Relaxed structures from a DFT study of P on O's site in ZnO (P63mc)

They can include metastable forms and reference structures, such as a clean host or a free molecule. Learned potentials proposed many of the starting structures, and made any amorphous part.

A periodic cell (O69PZn70, charge +1, atomic moments summing to 1.5 μB), relaxed in r2SCAN:
140
Lattice="9.7064 5.604 -5.2116 3.2355 11.208 5.2116 11.3242 -2.802 5.2116" pbc="T T T"
O 11.376 4.588 -3.251
P 9.704 7.471 -3.27
O 8.055 4.652 -3.241
Zn 6.434 3.691 -2.601
Zn 9.707 3.74 -2.62
Zn 7.808 6.417 -2.466
Zn 11.589 6.367 -2.538
O 1.711 0.885 -0.77
O 6.467 3.739 -0.631
O 12.938 3.748 -0.633
O 16.172 3.744 -0.64
O 9.703 3.755 -0.642
O 8.046 6.519 -0.55
O 11.34 6.537 -0.615
O 14.563 6.545 -0.635
O 12.933 9.342 -0.635
O 11.331 12.158 -0.631
O 9.696 9.408 -0.529
Zn 3.248 1.859 -0.019
Zn 6.482 1.869 -0.002
Zn 9.707 1.881 -0.022
Zn 12.947 1.88 -0.004
Zn 8.086 4.634 0.046
Zn 4.849 4.67 0.002
Zn 11.32 4.654 0.023
Zn 14.561 4.679 -0.007
Zn 17.797 4.663 -0.03
Zn 6.43 7.499 0.048
Zn 9.694 7.496 -0.024
Zn 12.966 7.493 0.021
Zn 16.189 7.472 -0.007
Zn 8.04 10.318 0.048
Zn 11.357 10.306 0.036
Zn 14.556 10.273 0
Zn 12.95 13.094 -0.005
O 4.86 -0.937 1.973
O 3.308 1.862 1.967
O 6.504 1.882 1.973
O 9.708 1.885 1.954
O 12.956 1.881 1.97
O 16.174 1.871 1.979
O 1.602 4.703 1.987
O 4.835 4.664 1.976
O 8.078 4.665 2.003
O 11.312 4.672 1.984
O 14.524 4.681 1.965
O 17.715 4.67 1.958
O 6.459 7.465 2.004
O 9.7 7.472 1.953
O 12.932 7.475 1.982
O 16.171 7.475 1.971
O 19.366 7.555 1.967
O 8.075 10.277 2.008
O 11.328 10.276 2.002
O 14.542 10.269 1.978
O 17.768 10.293 1.963
O 16.174 13.04 1.965
O 9.71 13.062 1.966
O 12.94 13.086 1.973
Zn 11.326 0.963 2.532
Zn 4.93 0.922 2.604
Zn 8.11 0.937 2.595
Zn 14.557 0.935 2.611
Zn 3.218 3.738 2.601
Zn 6.452 3.741 2.617
Zn 9.698 3.739 2.616
Zn 12.926 3.742 2.615
Zn 16.099 3.732 2.609
Zn 4.843 6.526 2.616
Zn 8.09 6.54 2.601
Zn 11.31 6.544 2.601
Zn 14.555 6.546 2.594
Zn 17.79 6.548 2.59
Zn 6.464 9.332 2.618
Zn 9.703 9.335 2.598
Zn 12.937 9.336 2.626
Zn 16.166 9.346 2.593
Zn 19.385 9.415 2.602
Zn 8.093 12.145 2.612
Zn 11.33 12.145 2.604
Zn 14.55 12.136 2.601
Zn 17.801 12.148 2.595
Zn 16.234 14.873 2.608
Zn 20.973 6.788 2.747
O 9.685 -1.882 4.493
O 11.324 0.937 4.522
O 8.099 0.929 4.576
O 14.549 0.931 4.592
O 6.464 3.734 4.588
O 9.708 3.731 4.586
O 12.938 3.729 4.59
O 16.174 3.734 4.58
O 4.846 6.534 4.587
O 8.093 6.534 4.576
O 11.321 6.535 4.575
O 14.557 6.527 4.565
O 17.805 6.534 4.566
O 6.481 9.325 4.588
O 9.709 9.336 4.576
O 12.949 9.34 4.601
O 16.185 9.347 4.577
O 3.238 9.36 4.575
O 19.414 9.357 4.573
O 8.108 12.141 4.585
O 11.33 12.152 4.576
O 14.565 12.153 4.583
O 17.797 12.169 4.569
O 21.025 12.152 4.578
Zn 11.385 -0.99 4.857
Zn 9.713 1.866 5.2
Zn 12.929 1.864 5.211
Zn 8.085 4.669 5.198
Zn 11.32 4.673 5.207
Zn 14.556 4.67 5.211
Zn 6.473 7.457 5.201
Zn 9.705 7.47 5.202
Zn 12.944 7.461 5.19
Zn 16.174 7.466 5.165
Zn 4.871 10.274 5.186
Zn 8.093 10.269 5.202
Zn 11.319 10.282 5.187
Zn 14.568 10.284 5.195
Zn 17.801 10.307 5.178
Zn 21.032 10.286 5.203
Zn 19.412 13.091 5.209
Zn 22.643 13.082 5.187
O 16.185 7.439 7.139
O 11.323 4.683 7.186
O 14.567 4.675 7.186
O 9.708 7.475 7.18
O 12.945 7.454 7.166
O 11.314 10.287 7.166
O 14.574 10.277 7.188
O 17.831 10.298 7.151
Zn 12.924 9.327 7.714
Zn 16.231 9.313 7.682
Zn 12.949 3.783 7.82
Zn 11.321 6.55 7.809
Zn 14.568 6.544 7.804
Zn 9.714 9.335 7.805

A periodic cell (O69PZn70, charge +3), relaxed in r2SCAN:
140
Lattice="9.7064 5.604 -5.2116 3.2355 11.208 5.2116 11.3242 -2.802 5.2116" pbc="T T T"
P 11.123 7.405 -3.552
O 11.308 4.248 -3.157
O 8.112 4.607 -3.241
Zn 9.585 3.488 -2.567
Zn 6.438 3.67 -2.611
Zn 7.776 6.314 -2.482
Zn 11.016 5.782 -2.068
O 9.768 9.241 -0.76
O 6.473 3.731 -0.639
O 9.702 3.716 -0.608
O 12.953 3.704 -0.59
O 16.151 3.76 -0.632
O 8.121 6.495 -0.622
O 14.526 6.564 -0.64
O 12.957 9.312 -0.6
O 11.336 12.118 -0.615
O 11.328 6.366 -0.312
Zn 3.44 2.005 -0.223
Zn 9.665 1.821 -0.011
Zn 12.986 1.823 -0.024
Zn 6.486 1.868 -0.006
Zn 4.892 4.726 0.001
Zn 14.541 4.695 0.006
Zn 17.764 4.682 -0.028
Zn 6.504 7.467 0.049
Zn 16.163 7.474 0.047
Zn 8.175 10.19 -0.048
Zn 11.315 10.245 -0.013
Zn 12.949 13.038 0.01
O 1.481 1.122 0.134
Zn 8.089 4.622 0.07
Zn 9.714 7.458 0.056
Zn 12.926 7.465 0.062
Zn 14.568 10.252 0.087
Zn 11.343 4.436 0.236
O 12.977 1.91 1.947
O 3.03 2.09 1.852
O 17.83 4.668 1.95
O 8.109 10.22 1.937
O 4.775 -0.909 1.996
O 6.365 1.881 1.965
O 9.619 1.888 1.961
O 16.232 1.908 1.963
O 8.068 4.648 2.016
O 4.903 4.711 1.964
O 14.57 4.695 1.972
O 1.713 4.845 1.965
O 9.683 7.426 2.008
O 12.942 7.448 2.03
O 19.509 7.387 1.977
O 6.502 7.472 2.005
O 16.213 7.45 2.024
O 11.3 10.179 1.962
O 12.918 12.9 1.98
O 16.219 12.942 2.006
O 9.714 13.044 1.963
O 11.31 4.596 2.146
O 14.575 10.199 2.06
O 17.814 10.184 2.056
Zn 14.597 1.008 2.536
Zn 11.31 1.113 2.49
Zn 21.193 6.538 2.455
Zn 8.133 12.065 2.544
Zn 4.815 0.922 2.634
Zn 8.009 0.964 2.614
Zn 16.157 3.771 2.6
Zn 11.315 6.512 2.617
Zn 14.572 6.545 2.64
Zn 17.849 6.538 2.61
Zn 6.506 9.325 2.634
Zn 9.693 9.277 2.639
Zn 19.466 9.272 2.608
Zn 11.278 12.026 2.591
Zn 14.576 12.073 2.637
Zn 17.856 12.057 2.624
Zn 6.458 3.734 2.663
Zn 9.648 3.723 2.705
Zn 13 3.754 2.669
Zn 3.283 3.976 2.694
Zn 8.081 6.501 2.667
Zn 4.89 6.566 2.655
Zn 12.927 9.309 2.654
Zn 16.191 9.298 2.711
Zn 16.262 14.766 2.666
O 9.658 -1.901 4.544
Zn 11.188 -0.81 4.515
O 14.574 1.021 4.524
O 11.343 1.068 4.491
O 8.105 12.09 4.549
O 8.075 0.944 4.588
O 6.46 3.723 4.623
O 12.985 3.787 4.62
O 16.22 3.769 4.57
O 4.862 6.504 4.623
O 8.079 6.512 4.633
O 11.313 6.548 4.6
O 14.585 6.543 4.612
O 17.84 6.508 4.582
O 3.239 9.341 4.613
O 6.44 9.345 4.612
O 9.673 9.318 4.607
O 12.928 9.34 4.65
O 19.46 9.271 4.592
O 11.293 12.116 4.568
O 14.559 12.126 4.638
O 17.843 12.112 4.609
O 21.032 12.131 4.585
O 9.682 3.746 4.658
O 16.187 9.335 4.754
Zn 9.682 1.886 5.221
Zn 12.966 1.935 5.221
Zn 11.328 4.672 5.213
Zn 6.473 7.443 5.246
Zn 9.697 7.444 5.236
Zn 12.944 7.439 5.202
Zn 16.223 7.393 5.213
Zn 8.074 10.235 5.238
Zn 11.278 10.258 5.215
Zn 14.52 10.273 5.239
Zn 17.897 10.255 5.189
Zn 21.053 10.26 5.195
Zn 19.439 13.106 5.193
Zn 22.637 13.052 5.196
Zn 8.062 4.657 5.289
Zn 14.605 4.681 5.262
Zn 4.837 10.139 5.346
O 11.312 4.688 7.194
O 14.621 4.717 7.228
O 9.694 7.493 7.216
O 12.948 7.45 7.189
O 16.208 7.471 7.233
O 11.257 10.31 7.19
O 17.845 10.3 7.24
Zn 16.21 9.363 7.356
O 14.538 10.308 7.388
Zn 12.81 9.293 7.731
Zn 12.96 3.866 7.841
Zn 11.305 6.544 7.813
Zn 14.57 6.566 7.85
Zn 9.656 9.354 7.822

A periodic cell (O69PZn70, atomic moments summing to 0.7 μB), relaxed in r2SCAN:
140
Lattice="9.7064 5.604 -5.2116 3.2355 11.208 5.2116 11.3242 -2.802 5.2116" pbc="T T T"
O 11.388 4.548 -3.261
P 9.691 7.459 -3.268
O 8.037 4.625 -3.238
Zn 6.427 3.686 -2.597
Zn 9.703 3.757 -2.63
Zn 11.495 6.35 -2.523
Zn 7.87 6.403 -2.428
O 1.684 0.901 -0.775
O 6.453 3.728 -0.623
O 9.697 3.75 -0.65
O 12.961 3.73 -0.645
O 16.202 3.739 -0.632
O 11.378 6.506 -0.561
O 14.586 6.531 -0.625
O 12.936 9.336 -0.638
O 9.707 9.4 -0.565
O 11.331 12.168 -0.625
O 8.023 6.497 -0.489
Zn 9.701 1.871 -0.061
Zn 9.707 7.472 -0.081
Zn 3.219 1.849 0.001
Zn 6.463 1.86 0.005
Zn 12.966 1.858 -0.042
Zn 11.332 4.623 0.011
Zn 4.835 4.659 0.01
Zn 14.577 4.659 -0.011
Zn 17.836 4.656 -0.004
Zn 12.983 7.482 0.016
Zn 16.212 7.456 -0.004
Zn 8.056 10.303 0.01
Zn 11.354 10.303 0.015
Zn 14.553 10.27 -0.017
Zn 12.947 13.113 -0.005
Zn 8.078 4.612 0.061
Zn 6.42 7.49 0.059
O 9.691 1.882 1.913
O 12.97 1.881 1.929
O 9.703 7.469 1.924
O 19.341 7.587 1.949
O 17.769 10.3 1.946
O 16.19 13.036 1.946
O 4.881 -0.948 1.969
O 3.28 1.833 1.983
O 6.491 1.865 1.98
O 16.166 1.861 1.985
O 17.739 4.642 1.977
O 1.612 4.729 1.982
O 4.822 4.652 1.987
O 8.069 4.652 2.021
O 11.314 4.655 1.98
O 14.536 4.667 1.964
O 6.446 7.464 2.019
O 12.944 7.471 1.988
O 16.184 7.454 1.973
O 8.071 10.271 1.98
O 11.324 10.275 1.986
O 14.548 10.264 1.964
O 9.689 13.053 1.964
O 12.932 13.084 1.972
Zn 11.327 0.964 2.478
Zn 4.902 0.911 2.612
Zn 8.114 0.931 2.592
Zn 14.544 0.925 2.613
Zn 3.191 3.71 2.595
Zn 6.44 3.725 2.619
Zn 9.7 3.722 2.607
Zn 12.93 3.728 2.607
Zn 16.115 3.723 2.616
Zn 4.828 6.518 2.617
Zn 8.095 6.542 2.578
Zn 11.308 6.535 2.572
Zn 14.563 6.531 2.591
Zn 17.817 6.52 2.584
Zn 6.456 9.341 2.607
Zn 9.697 9.325 2.572
Zn 12.937 9.338 2.604
Zn 16.176 9.331 2.563
Zn 19.392 9.43 2.593
Zn 8.072 12.133 2.607
Zn 11.319 12.147 2.589
Zn 14.555 12.14 2.563
Zn 17.818 12.152 2.575
Zn 16.245 14.875 2.595
Zn 20.957 6.774 2.681
O 11.33 1.012 4.434
O 9.71 -1.866 4.478
O 16.189 9.342 4.548
O 14.568 12.15 4.548
O 17.826 12.158 4.549
O 8.116 0.919 4.573
O 14.54 0.922 4.593
O 6.467 3.724 4.593
O 9.707 3.741 4.576
O 12.941 3.738 4.582
O 16.163 3.724 4.59
O 4.842 6.539 4.591
O 8.095 6.542 4.56
O 11.317 6.534 4.553
O 14.56 6.525 4.563
O 17.804 6.522 4.563
O 6.474 9.338 4.575
O 9.698 9.335 4.553
O 12.934 9.337 4.58
O 3.236 9.369 4.573
O 19.419 9.357 4.565
O 8.088 12.139 4.582
O 11.312 12.149 4.562
O 21.046 12.161 4.58
Zn 11.382 -0.897 4.931
Zn 14.562 10.275 5.149
Zn 9.732 1.866 5.191
Zn 12.918 1.864 5.212
Zn 8.09 4.677 5.181
Zn 11.32 4.674 5.199
Zn 14.552 4.669 5.217
Zn 6.477 7.47 5.181
Zn 9.709 7.473 5.191
Zn 12.938 7.453 5.172
Zn 16.18 7.465 5.152
Zn 4.863 10.297 5.191
Zn 8.089 10.268 5.2
Zn 11.304 10.281 5.171
Zn 17.8 10.297 5.17
Zn 21.03 10.293 5.202
Zn 19.431 13.086 5.221
Zn 22.658 13.118 5.205
O 12.95 7.465 7.148
O 16.183 7.454 7.127
O 11.319 10.287 7.147
O 14.569 10.281 7.134
O 17.818 10.292 7.141
O 11.328 4.704 7.18
O 14.567 4.691 7.191
O 9.724 7.483 7.168
Zn 12.938 9.34 7.713
Zn 16.202 9.33 7.693
Zn 12.947 3.791 7.823
Zn 11.337 6.567 7.818
Zn 14.57 6.563 7.804
Zn 9.736 9.338 7.817

A periodic cell (O69PZn70, charge +2, atomic moments summing to 0.7 μB), relaxed in r2SCAN:
140
Lattice="9.7064 5.604 -5.2116 3.2355 11.208 5.2116 11.3242 -2.802 5.2116" pbc="T T T"
Zn 11.762 6.236 -3.583
O 8.115 4.688 -3.208
Zn 6.477 3.734 -2.597
Zn 9.748 3.725 -2.642
Zn 7.98 6.466 -2.428
P 10.284 7.136 -2.214
O 9.69 3.775 -0.664
O 10.956 6.76 -0.745
O 12.888 9.341 -0.665
O 6.463 3.728 -0.623
O 12.896 3.814 -0.641
O 16.188 3.772 -0.617
O 14.499 6.557 -0.628
O 11.308 12.135 -0.631
O 1.734 0.854 -0.517
O 7.974 6.533 -0.462
O 9.635 9.467 -0.439
Zn 3.452 1.983 -0.201
Zn 6.528 1.865 0.032
Zn 9.729 1.899 -0.003
Zn 12.935 1.92 -0.027
Zn 4.868 4.698 0
Zn 11.27 4.688 -0.022
Zn 14.556 4.683 -0.007
Zn 17.814 4.667 0.038
Zn 12.929 7.524 -0.012
Zn 16.164 7.455 0.026
Zn 14.536 10.245 0.008
Zn 12.928 13.029 0.022
Zn 8.068 4.631 0.066
Zn 6.345 7.505 0.059
Zn 11.332 10.31 0.076
Zn 7.98 10.391 0.056
Zn 9.368 7.683 0.284
O 3.497 1.894 1.795
O 14.669 15.565 1.77
O 11.294 4.727 1.925
O 12.889 7.463 1.938
O 4.874 -0.954 1.991
O 6.551 1.865 1.998
O 9.728 1.9 1.978
O 12.939 1.92 1.952
O 16.211 1.891 1.969
O 1.587 4.631 1.99
O 4.845 4.654 1.971
O 8.082 4.651 2.024
O 14.549 4.686 1.966
O 17.842 4.66 2.02
O 6.445 7.435 2.014
O 19.448 7.427 2.039
O 16.171 7.457 2.003
O 14.544 10.234 1.988
O 17.789 10.214 2.016
O 8.083 10.291 2.014
O 11.336 10.274 2.039
O 16.204 12.969 2.015
O 9.749 13.097 1.964
O 12.951 13.053 1.988
O 9.647 7.498 2.153
Zn 4.972 0.904 2.619
Zn 11.34 1.008 2.588
Zn 14.562 1.002 2.55
Zn 3.23 3.694 2.564
Zn 6.451 3.722 2.626
Zn 9.711 3.755 2.64
Zn 12.912 3.785 2.588
Zn 16.162 3.755 2.589
Zn 4.825 6.505 2.627
Zn 14.528 6.55 2.595
Zn 17.787 6.539 2.64
Zn 6.506 9.296 2.579
Zn 19.42 9.323 2.628
Zn 14.551 12.101 2.626
Zn 17.837 12.081 2.627
Zn 8.15 12.162 2.576
Zn 11.337 12.151 2.636
Zn 16.266 14.822 2.612
Zn 8.146 0.945 2.654
Zn 8.026 6.49 2.698
Zn 11.297 6.554 2.653
Zn 12.94 9.322 2.655
Zn 16.155 9.324 2.656
Zn 9.703 9.408 2.694
Zn 21.03 6.609 2.795
O 14.549 1.015 4.528
O 6.577 9.247 4.544
O 3.168 9.277 4.528
O 8.197 12.099 4.542
O 9.729 -1.884 4.617
O 8.093 0.927 4.632
O 11.336 0.923 4.602
O 6.444 3.707 4.601
O 9.702 3.696 4.611
O 12.897 3.739 4.559
O 16.13 3.747 4.56
O 4.843 6.514 4.602
O 11.315 6.525 4.61
O 14.534 6.544 4.575
O 17.765 6.555 4.619
O 12.971 9.347 4.636
O 16.168 9.356 4.649
O 19.385 9.412 4.603
O 14.569 12.137 4.618
O 11.366 12.152 4.603
O 17.793 12.192 4.606
O 21.036 12.164 4.587
Zn 11.391 -0.971 4.721
O 8.092 6.476 4.654
O 9.748 9.333 4.652
Zn 4.87 10.003 4.989
Zn 12.937 1.896 5.23
Zn 11.295 4.663 5.235
Zn 14.51 4.672 5.181
Zn 9.691 7.458 5.233
Zn 12.922 7.47 5.219
Zn 16.134 7.476 5.222
Zn 8.118 10.258 5.227
Zn 11.348 10.297 5.241
Zn 17.773 10.337 5.231
Zn 21.036 10.3 5.203
Zn 19.428 13.106 5.204
Zn 22.652 13.056 5.24
Zn 9.711 1.844 5.269
Zn 8.07 4.607 5.254
Zn 6.475 7.405 5.261
Zn 14.564 10.29 5.307
O 11.326 4.643 7.208
O 14.546 4.625 7.156
O 16.177 7.433 7.225
O 9.713 7.459 7.215
O 12.929 7.458 7.19
O 11.345 10.293 7.223
O 17.822 10.302 7.232
O 14.598 10.266 7.35
Zn 12.945 3.71 7.823
Zn 11.321 6.511 7.824
Zn 14.523 6.483 7.761
Zn 9.74 9.325 7.822
Zn 12.906 9.3 7.809
Zn 16.265 9.287 7.783

A periodic cell (O69PZn70, charge +5), relaxed in r2SCAN:
140
Lattice="9.7064 5.604 -5.2116 3.2355 11.208 5.2116 11.3242 -2.802 5.2116" pbc="T T T"
P 11.035 6.65 -3.587
O 8.104 4.702 -3.297
O 11.293 5.097 -3.214
Zn 6.459 3.735 -2.659
Zn 9.658 3.777 -2.599
Zn 7.884 6.43 -2.533
Zn 12.684 5.858 -1.637
O 12.889 3.918 -0.757
O 6.47 3.778 -0.685
O 9.695 3.774 -0.662
O 16.148 3.757 -0.654
O 14.426 6.525 -0.7
O 8.125 6.554 -0.647
O 9.724 9.324 -0.617
O 12.945 9.348 -0.596
O 11.32 12.123 -0.643
O 11.415 6.525 -0.368
Zn 6.531 1.926 -0.076
Zn 12.943 1.945 -0.052
Zn 3.383 1.952 -0.142
O 1.507 0.969 -0.016
Zn 9.68 1.903 -0.034
Zn 4.863 4.685 -0.009
Zn 8.066 4.678 0.018
Zn 17.77 4.685 -0.024
Zn 6.485 7.46 0.031
Zn 9.736 7.463 0.008
Zn 8.096 10.276 0.024
Zn 12.925 13.053 -0.026
Zn 14.604 4.642 0.091
Zn 16.169 7.508 0.078
Zn 11.326 10.294 0.051
Zn 14.566 10.287 0.07
Zn 11.186 4.623 0.204
Zn 12.927 7.651 0.29
O 9.72 1.945 1.934
O 16.194 1.906 1.947
O 6.582 1.961 1.903
O 12.996 1.965 1.907
O 17.804 4.686 1.95
O 16.157 12.993 1.928
O 9.731 13.092 1.942
O 4.83 -0.884 1.98
O 2.779 1.695 1.982
O 1.614 4.617 1.965
O 4.792 4.567 1.964
O 8.077 4.689 1.971
O 14.57 4.703 2.009
O 6.459 7.421 2
O 19.393 7.413 1.965
O 9.709 7.485 1.981
O 16.159 7.48 2.028
O 17.747 10.218 2.031
O 8.102 10.277 1.994
O 11.349 10.295 2.01
O 14.557 10.265 2.05
O 12.989 13.164 1.958
O 11.315 4.663 2.108
O 12.963 7.509 2.183
Zn 11.365 1.124 2.504
Zn 16.368 14.732 2.528
Zn 8.19 0.978 2.602
Zn 14.573 1.002 2.562
Zn 16.174 3.744 2.621
Zn 6.471 3.798 2.643
Zn 4.848 6.458 2.606
Zn 8.114 6.541 2.621
Zn 17.769 6.53 2.641
Zn 6.54 9.277 2.581
Zn 9.73 9.341 2.608
Zn 19.387 9.314 2.591
Zn 8.143 12.143 2.565
Zn 14.521 12.132 2.622
Zn 17.811 12.078 2.59
Zn 11.358 12.186 2.558
Zn 5.345 0.831 2.666
Zn 3.19 3.744 2.683
Zn 9.655 3.774 2.683
Zn 12.967 3.784 2.68
Zn 14.578 6.536 2.713
Zn 11.3 6.557 2.661
Zn 21.018 6.782 2.708
Zn 16.147 9.331 2.738
Zn 12.934 9.399 2.741
O 9.629 -1.89 4.502
Zn 11.205 -0.861 4.45
O 11.315 1.018 4.516
O 20.995 12.134 4.55
O 11.341 12.162 4.533
O 8.023 0.947 4.568
O 14.536 0.952 4.56
O 6.433 3.722 4.604
O 9.669 3.728 4.638
O 12.951 3.742 4.628
O 16.199 3.737 4.584
O 4.833 6.516 4.58
O 8.098 6.501 4.593
O 11.318 6.532 4.625
O 17.816 6.522 4.611
O 3.184 9.337 4.561
O 6.518 9.322 4.609
O 9.709 9.331 4.587
O 19.411 9.322 4.575
O 8.121 12.146 4.584
O 14.568 12.192 4.61
O 17.769 12.196 4.561
O 14.578 6.523 4.67
O 12.952 9.374 4.716
O 16.17 9.351 4.777
Zn 4.849 10.111 4.905
Zn 6.472 7.4 5.146
Zn 22.59 13.072 5.15
Zn 9.662 1.863 5.207
Zn 12.933 1.888 5.209
Zn 14.579 4.642 5.246
Zn 11.307 4.662 5.213
Zn 16.204 7.405 5.24
Zn 9.699 7.461 5.204
Zn 12.935 7.457 5.204
Zn 8.131 10.282 5.178
Zn 11.287 10.314 5.184
Zn 17.867 10.339 5.176
Zn 21.032 10.271 5.169
Zn 14.533 10.35 5.246
Zn 19.412 13.089 5.184
Zn 8.055 4.653 5.263
O 11.304 4.618 7.194
O 14.572 4.617 7.212
O 12.914 7.433 7.186
O 9.675 7.465 7.184
O 11.264 10.339 7.171
O 17.84 10.319 7.212
O 16.192 7.44 7.301
Zn 16.212 9.341 7.309
O 14.551 10.318 7.413
Zn 12.808 9.283 7.691
Zn 12.939 3.733 7.803
Zn 11.288 6.488 7.783
Zn 14.51 6.48 7.764
Zn 9.741 9.292 7.807

A periodic cell (O69PZn70, charge +4, atomic moments summing to 0.7 μB), relaxed in r2SCAN:
140
Lattice="9.7064 5.604 -5.2116 3.2355 11.208 5.2116 11.3242 -2.802 5.2116" pbc="T T T"
P 11.536 6.401 -3.584
O 11.562 4.838 -3.404
O 8.12 4.751 -3.242
Zn 6.465 3.75 -2.623
Zn 9.611 3.714 -2.577
Zn 7.851 6.556 -2.603
Zn 10.173 7.164 -1.96
O 9.718 3.789 -0.656
O 6.479 3.748 -0.648
O 12.891 3.799 -0.607
O 16.134 3.754 -0.63
O 8.149 6.56 -0.639
O 14.508 6.558 -0.593
O 9.714 9.275 -0.605
O 12.935 9.304 -0.618
O 11.322 12.083 -0.636
O 11.159 6.639 -0.411
Zn 3.497 1.981 -0.286
O 1.569 0.95 0.045
Zn 6.527 1.883 -0.009
Zn 9.702 1.927 0.024
Zn 12.928 1.921 0.006
Zn 4.879 4.694 -0.007
Zn 8.083 4.674 0.025
Zn 14.54 4.681 0.043
Zn 17.724 4.714 -0.026
Zn 6.459 7.456 0.011
Zn 11.329 10.245 0.048
Zn 8.088 10.278 0.003
Zn 12.926 13.001 -0.003
Zn 11.297 4.726 0.061
Zn 12.893 7.456 0.068
Zn 16.129 7.497 0.079
Zn 14.548 10.251 0.076
Zn 9.544 7.557 0.403
O 3.194 1.55 1.814
O 4.894 -0.951 1.985
O 6.436 1.877 1.96
O 9.672 1.914 1.991
O 12.94 1.915 1.981
O 16.197 1.896 1.97
O 1.572 4.572 1.986
O 4.818 4.604 1.964
O 8.049 4.67 1.981
O 11.284 4.685 2.019
O 14.511 4.701 2.003
O 17.697 4.729 1.954
O 6.472 7.413 1.976
O 12.911 7.487 2.036
O 19.331 7.514 1.974
O 8.135 10.256 1.966
O 11.344 10.285 2.007
O 9.772 13.108 1.96
O 12.983 13.129 1.969
O 16.144 13.1 2.018
O 16.124 7.521 2.051
O 14.549 10.286 2.051
O 17.731 10.276 2.075
O 9.651 7.486 2.268
Zn 14.559 1.001 2.548
Zn 8.186 12.126 2.523
Zn 8.07 0.974 2.627
Zn 11.308 1.054 2.568
Zn 6.46 3.723 2.649
Zn 12.904 3.777 2.644
Zn 16.098 3.752 2.607
Zn 4.863 6.489 2.625
Zn 17.73 6.58 2.635
Zn 20.907 6.707 2.642
Zn 6.563 9.273 2.559
Zn 19.377 9.388 2.623
Zn 11.367 12.155 2.609
Zn 17.785 12.159 2.622
Zn 4.98 0.846 2.696
Zn 3.217 3.831 2.678
Zn 9.664 3.773 2.655
Zn 8.02 6.472 2.749
Zn 11.329 6.527 2.687
Zn 14.525 6.554 2.653
Zn 12.942 9.341 2.676
Zn 9.747 9.408 2.723
Zn 14.552 12.145 2.669
Zn 16.317 14.897 2.685
Zn 16.139 9.356 2.753
O 8.176 12.085 4.518
O 9.637 -1.89 4.59
O 8.033 0.969 4.598
O 11.299 0.996 4.587
O 14.54 0.985 4.558
O 6.44 3.733 4.612
O 12.922 3.739 4.614
O 16.181 3.739 4.579
O 9.666 3.763 4.62
O 4.851 6.507 4.599
O 11.329 6.527 4.648
O 14.558 6.523 4.636
O 17.809 6.521 4.613
O 3.171 9.297 4.573
O 6.566 9.285 4.551
O 19.426 9.331 4.607
O 21.009 12.131 4.591
O 11.363 12.168 4.577
O 17.772 12.175 4.611
Zn 11.2 -0.869 4.698
O 8.073 6.5 4.694
O 9.754 9.347 4.668
O 12.957 9.35 4.663
O 14.548 12.162 4.651
O 16.169 9.341 4.801
Zn 4.872 9.973 4.918
Zn 9.636 1.909 5.205
Zn 12.928 1.898 5.218
Zn 14.549 4.648 5.223
Zn 11.295 4.666 5.238
Zn 16.181 7.392 5.233
Zn 9.705 7.457 5.227
Zn 12.935 7.465 5.226
Zn 8.139 10.25 5.239
Zn 17.858 10.327 5.196
Zn 21.06 10.264 5.195
Zn 19.407 13.102 5.199
Zn 22.602 13.058 5.198
Zn 8.041 4.637 5.31
Zn 6.461 7.415 5.264
Zn 11.345 10.321 5.25
Zn 14.514 10.322 5.282
O 11.322 4.627 7.218
O 14.563 4.595 7.202
O 12.932 7.439 7.212
O 9.702 7.454 7.213
O 11.325 10.317 7.224
O 16.196 7.408 7.293
Zn 16.227 9.311 7.341
O 17.847 10.294 7.254
O 14.563 10.286 7.41
Zn 12.933 3.702 7.815
Zn 11.302 6.499 7.822
Zn 14.51 6.458 7.774
Zn 9.749 9.307 7.819
Zn 12.862 9.282 7.775

A periodic cell (O35PZn36, charge +3), relaxed in r2SCAN:
72
Lattice="9.7064 0 0 4.8532 8.406 0 0 0 10.4233" pbc="T T T"
Zn 8.065 4.667 0.104
Zn 11.336 4.688 0.062
O 6.513 7.07 1.748
Zn 1.581 0.56 1.853
O 6.313 1.869 1.946
O 12.917 7.289 1.883
O 3.078 1.789 1.95
O 4.776 4.552 1.954
O 11.231 4.577 2.023
O 9.707 7.47 1.955
O 8.144 4.552 2.062
Zn 7.547 0.585 2.406
Zn 4.681 0.907 2.585
Zn 3.157 3.663 2.597
Zn 6.441 3.74 2.569
Zn 4.853 6.421 2.55
Zn 8.146 6.445 2.597
Zn 11.248 6.417 2.569
Zn 9.688 3.657 2.826
P 9.935 1.437 3.444
O 8.524 0.955 4.138
O 6.486 3.817 4.545
O 4.9 6.595 4.514
O 8.04 6.731 4.548
O 11.373 6.769 4.511
O 4.788 1.036 4.557
O 3.188 3.824 4.571
O 1.263 1.253 4.729
O 9.707 4.1 4.808
Zn 13.038 7.555 5.136
Zn 3.203 1.997 5.207
Zn 4.837 4.735 5.154
Zn 7.98 4.887 5.246
Zn 11.425 4.951 5.24
Zn 6.431 7.576 5.209
Zn 9.704 7.559 5.191
Zn 6.256 2.075 5.257
Zn 9.912 2.577 5.873
O 4.828 4.655 7.117
O 9.707 7.512 7.144
O 12.937 7.54 7.079
O 3.162 1.881 7.163
O 6.455 1.903 7.151
O 8.037 4.706 7.202
O 11.315 4.715 7.2
O 6.448 7.524 7.168
O 9.703 1.946 7.614
Zn 4.812 6.524 7.694
Zn 7.993 0.921 7.824
Zn 4.812 0.957 7.776
Zn 3.217 3.769 7.814
Zn 6.435 3.788 7.843
Zn 8.094 6.586 7.758
Zn 11.326 6.606 7.792
Zn 1.673 0.89 7.938
Zn 9.666 4.056 8.012
O 4.818 0.923 9.741
O 4.785 6.452 9.653
O 8.167 6.46 9.713
O 8.016 0.897 9.836
O 3.182 3.716 9.775
O 6.466 3.753 9.805
O 11.296 6.512 9.752
Zn 9.659 1.866 9.949
O 9.697 3.755 9.922
O 1.583 0.823 10.01
Zn 6.467 7.194 10.201
Zn 12.936 7.393 10.328
Zn 3.267 1.892 10.393
Zn 6.396 1.895 10.375
Zn 4.806 4.63 10.412
Zn 9.704 7.468 10.397
